Relaxed structures: ZrO2

Films of ZrO2 with (001) faces were cut to different thicknesses. Each has the bulk's composition, and bare surfaces. The in-plane lattice was held at the bulk's, and all atoms relaxed.

The (001) surface of ZrO2 (P42/mnm), 4.9 Å film, relaxed in PBEsol (VASP):
9
Lattice="4.8537 0 0 0 4.8537 0 0 0 16.2431" pbc="T T F"
O 1.021 1.021 6.574
Zr 2.427 2.427 6.628
O 3.833 3.833 6.574
Zr 0 0 8.122
O 3.353 1.501 8.122
O 1.501 3.353 8.122
Zr 2.427 2.427 9.615
O 1.021 1.021 9.67
O 3.833 3.833 9.67
